Computed properties of Mg5SSe2Te2 (R3m)

Mg5SSe2Te2 was modelled from Zn5SSe2Te2 (R3m; itself made from Zn5SSe4 by substitution) by replacing Zn by Mg.

Method
PBE: plane-wave DFT (Quantum ESPRESSO), gave the structure
mBJ: DFT with a model potential (VASP), at the PBE geometry
PET-MAD-S 1.6: machine-learned potential, relaxed for itself

Computing times, on virtual CPUs of a shared server
Method | k-points | One run
PBE (Quantum ESPRESSO) | 7×7×7 | 2.2 min on 8 CPUs
mBJ (VASP) | 7×7×7 | not given
PET-MAD-S 1.6 | n/a | under 1 s on 1 CPU
One run is the wall time to compute the 10-atom cell from scratch, at fixed geometry with those k-points, plus any analysis of its bands, orbitals and charges, which differs between methods.

Spin-orbit coupling is left out of the properties listed below, though the crystal holds Te. The formation energy's elemental references include the S8 molecule.

Structure
data_Mg5SSe2Te2
_symmetry_space_group_name_H-M 'R3m'
_symmetry_Int_Tables_number 160
_cell_length_a 4.333
_cell_length_b 4.333
_cell_length_c 53.362
_cell_angle_alpha 90
_cell_angle_beta 90
_cell_angle_gamma 120
loop_
_atom_site_label
_atom_site_fract_x
_atom_site_fract_y
_atom_site_fract_z
S1 0 0 0.0485
Mg1 0 0 0.0023
Mg2 0 0 0.394
Mg3 0 0 0.8011
Mg4 0 0 0.198
Mg5 0 0 0.6052
Se1 0 0 0.8497
Se2 0 0 0.6538
Te1 0 0 0.4467
Te2 0 0 0.2507

Properties
Property | Method and value
Band gap (eV) | PBE gives 1.52, mBJ gives 2.66
Formation energy (eV/atom) | PBE gives −1.098, PET-MAD-S 1.6 gives −1.318
Volume per atom (Å³) | PBE gives 28.92, PET-MAD-S 1.6 gives 28.31
Bulk modulus (GPa) | PET-MAD-S 1.6 gives 44
Harmonic-mean electron mass (m_e) | PBE gives 0.205
Harmonic-mean hole mass (m_e) | PBE gives 0.50

In PBE the gap is direct; the valence edge is mainly Te p.

Stability
At 0 K, PET-MAD-S 1.6 finds no imaginary vibration in a supercell of 40 atoms.